Relaxed structures: FeCo2Ge

In FeCo2Ge, one Fe atom in 8 was replaced by Al or Mo. All runs used one cell of 32 atoms, in which the atoms and the lattice relaxed.

Al substituting for Fe in FeCo2Ge (Fm-3m), 1 in 8, spin-polarized, relaxed in r2SCAN (VASP):
{"group": "Fm-3m", "cell": {"a": 11.398}, "sites": [["Al", "4a", 0, 0, 0], ["Co", "32f", 0.1249, 0.1249, 0.3751], ["Co", "32f", 0.1259, 0.1259, 0.1259], ["Fe", "4b", 0, 0, 0.5], ["Fe", "24d", 0, 0.25, 0.25], ["Ge", "8c", 0.25, 0.25, 0.25], ["Ge", "24e", 0, 0, 0.2491]]}

Al substituting for Fe in FeCo2Ge (Fm-3m), 1 in 8, spin-polarized, relaxed in PBEsol (GPAW):
{"group": "Fm-3m", "cell": {"a": 11.346}, "sites": [["Al", "4a", 0, 0, 0], ["Co", "32f", 0.1249, 0.1249, 0.3751], ["Co", "32f", 0.1256, 0.1256, 0.1256], ["Fe", "4b", 0, 0, 0.5], ["Fe", "24d", 0, 0.25, 0.25], ["Ge", "8c", 0.25, 0.25, 0.25], ["Ge", "24e", 0, 0, 0.2503]]}

Mo substituting for Fe in FeCo2Ge (Fm-3m), 1 in 8, spin-polarized, relaxed in r2SCAN (VASP):
{"group": "Fm-3m", "cell": {"a": 11.454}, "sites": [["Co", "32f", 0.1246, 0.1246, 0.3754], ["Co", "32f", 0.1278, 0.1278, 0.1278], ["Fe", "4b", 0, 0, 0.5], ["Fe", "24d", 0, 0.25, 0.25], ["Ge", "8c", 0.25, 0.25, 0.25], ["Ge", "24e", 0, 0, 0.2491], ["Mo", "4a", 0, 0, 0]]}

Mo substituting for Fe in FeCo2Ge (Fm-3m), 1 in 8, spin-polarized, relaxed in PBEsol (GPAW):
{"group": "Fm-3m", "cell": {"a": 11.389}, "sites": [["Co", "32f", 0.1241, 0.1241, 0.3759], ["Co", "32f", 0.1282, 0.1282, 0.1282], ["Fe", "4b", 0, 0, 0.5], ["Fe", "24d", 0, 0.25, 0.25], ["Ge", "8c", 0.25, 0.25, 0.25], ["Ge", "24e", 0, 0, 0.2481], ["Mo", "4a", 0, 0, 0]]}
